Relaxed structures: WMoSe4

Biaxial strain was applied to WMoSe4 in the (0001) plane. Positive strain is tensile. The atoms and the rest of the lattice relaxed, so that the only stress is the imposed one.

WMoSe4 (P-6m2), -1.5% biaxial strain in the (0001) plane, relaxed in PBE+D3(BJ) (GPAW):
{"group": "P-6m2", "cell": {"a": 3.227, "c": 12.819}, "sites": [["Mo", "1f", "2/3", "1/3", 0.5], ["Se", "2h", "1/3", "2/3", 0.368], ["Se", "2i", "2/3", "1/3", 0.133], ["W", "1c", "1/3", "2/3", 0]]}

WMoSe4 (P-6m2), +3% biaxial strain in the (0001) plane, other dimensions held, relaxed in PBE+D3(BJ) (GPAW):
{"group": "P-6m2", "cell": {"a": 3.375, "c": 12.741}, "sites": [["Mo", "1f", "2/3", "1/3", 0.5], ["Se", "2h", "1/3", "2/3", 0.3711], ["Se", "2i", "2/3", "1/3", 0.1296], ["W", "1c", "1/3", "2/3", 0]]}
